Computed properties of CsAuMgTe2 (Cmme)

CsAuMgTe2 was built from CsAuZnTe2 (Cmme) by replacing Zn by Hg, then replacing Hg by Mg.

The geometry is from HSE06 (our DFT code, 420 eV cutoff) under symmetry constraints. Values from r2SCAN (our DFT code), the machine-learned potential MACE-MPA-0 and r2SCAN+rVV10 (our DFT code) follow a separate relaxation.

Computing times, on virtual CPUs of a shared AMD EPYC server
Method | k-points | One run
HSE06 (our DFT code) | 3×3×3 | 61 s on 2 CPUs
r2SCAN (our DFT code) | 4×4×4 | 75 s on 1 CPU
r2SCAN+rVV10 (our DFT code) | 4×4×4 | 51 s on 1 CPU
LMBJ (VASP) | 4×4×4 | not given
r2SCANh (VASP) | 2×2×2 | not given
MACE-MPA-0 | n/a | under 1 s on 1 CPU
One run is the wall time to compute the 10-atom cell from scratch, at fixed geometry with those k-points, plus any analysis of its bands, orbitals and charges, which differs between methods. Semilocal runs correct the energies, forces and stresses of HSE06 (our DFT code) for a coarse k-mesh, and a single run's time leaves them out.

Spin-orbit coupling is left out of the properties listed below, though the crystal holds Te. The HSE06 k-mesh is coarse, which can put its gap about 0.05 eV off.

The crystal is orthorhombic, Cmme (No. 67), with a = 6.994 Å, b = 15.453 Å, c = 6.843 Å. Its sites are Mg 4a (1/4, 0, 0); Te 8m (0, 0.6093, 0.212); Cs 4g (0, 1/4, 0.276); Au 4d (0, 0, 1/2). Mg has 4 Te at 2.83 Å.

At 0 K, HSE06 finds no imaginary vibration at the zone centre, though PBEsol in our DFT code finds it unstable, with imaginary vibration at the zone centre (down to 27i cm⁻¹).

Property | HSE06 | r2SCAN | MACE-MPA-0 | r2SCAN+rVV10
Band gap (eV) | 2.87 | 2.49 | n/a | 2.37
Formation energy (eV/atom) | −0.907 | −0.930 | −0.817 | −0.898
Volume per atom (Å³) | 36.98 | 36.40 | 37.61 | 34.96
Bulk modulus (GPa) | n/a | n/a | 17 | n/a
Harmonic-mean electron mass (m_e) | n/a | 0.400 | n/a | 0.368
Shear modulus (GPa) | n/a | n/a | 7 | n/a
Debye temperature from elasticity (K) | n/a | n/a | 112 | n/a
Highest TO phonon at Γ (cm⁻¹) | 281 | 285 | 267 | n/a

In HSE06 the gap is indirect.